Relaxed structures: Ba2AlTaO6

Biaxial strain was applied to Ba2AlTaO6 in the (001) plane. Positive strain is tensile. The atoms and the rest of the lattice relaxed, so that the only stress is the imposed one.

Ba2AlTaO6 (P4/mmm), -2% biaxial strain in the (001) plane, relaxed in PBEsol (VASP):
{"group": "P4/mmm", "cell": {"a": 3.922, "c": 8.172}, "sites": [["Al", "1d", 0.5, 0.5, 0.5], ["Ba", "2g", 0, 0, 0.274], ["O", "2e", 0, 0.5, 0.5], ["O", "2f", 0, 0.5, 0], ["O", "2h", 0.5, 0.5, 0.2436], ["Ta", "1c", 0.5, 0.5, 0]]}

Ba2AlTaO6 (P4/mmm), -1% biaxial strain in the (001) plane, relaxed in PBEsol (VASP):
{"group": "P4/mmm", "cell": {"a": 3.962, "c": 8.089}, "sites": [["Al", "1d", 0.5, 0.5, 0.5], ["Ba", "2g", 0, 0, 0.2739], ["O", "2e", 0, 0.5, 0.5], ["O", "2f", 0, 0.5, 0], ["O", "2h", 0.5, 0.5, 0.2451], ["Ta", "1c", 0.5, 0.5, 0]]}

Ba2AlTaO6 (P4/mmm), +1% biaxial strain in the (001) plane, relaxed in PBEsol (VASP):
{"group": "P4/mmm", "cell": {"a": 4.042, "c": 7.945}, "sites": [["Al", "1d", 0.5, 0.5, 0.5], ["Ba", "2g", 0, 0, 0.2738], ["O", "2e", 0, 0.5, 0.5], ["O", "2f", 0, 0.5, 0], ["O", "2h", 0.5, 0.5, 0.2475], ["Ta", "1c", 0.5, 0.5, 0]]}

Ba2AlTaO6 (P4/mmm), +2% biaxial strain in the (001) plane, relaxed in PBEsol (VASP):
{"group": "P4/mmm", "cell": {"a": 4.082, "c": 7.882}, "sites": [["Al", "1d", 0.5, 0.5, 0.5], ["Ba", "2g", 0, 0, 0.2738], ["O", "2e", 0, 0.5, 0.5], ["O", "2f", 0, 0.5, 0], ["O", "2h", 0.5, 0.5, 0.2485], ["Ta", "1c", 0.5, 0.5, 0]]}

Ba2AlTaO6 (P4/mmm), +2% biaxial strain in the (001) plane, other dimensions held, relaxed in PBEsol (VASP):
{"group": "P4/mmm", "cell": {"a": 4.082, "c": 8.013}, "sites": [["Al", "1d", 0.5, 0.5, 0.5], ["Ba", "2g", 0, 0, 0.2742], ["O", "2e", 0, 0.5, 0.5], ["O", "2f", 0, 0.5, 0], ["O", "2h", 0.5, 0.5, 0.2462], ["Ta", "1c", 0.5, 0.5, 0]]}
